Relaxed structures: Li3CeAs2

In Li3CeAs2, a fraction x of the As atoms was replaced by Bi. Every composition used one cell of 12 atoms with 4 of these sites, and the atoms and the lattice relaxed.

Li3CeAs2 (P-3m1), spin-polarized, relaxed in PBEsol (VASP):
{"group": "P-3m1", "cell": {"a": 4.239, "c": 6.856}, "sites": [["As", "2d", "1/3", "2/3", 0.2453], ["Ce", "1b", 0, 0, 0.5], ["Li", "1a", 0, 0, 0], ["Li", "2d", "1/3", "2/3", 0.8534]]}
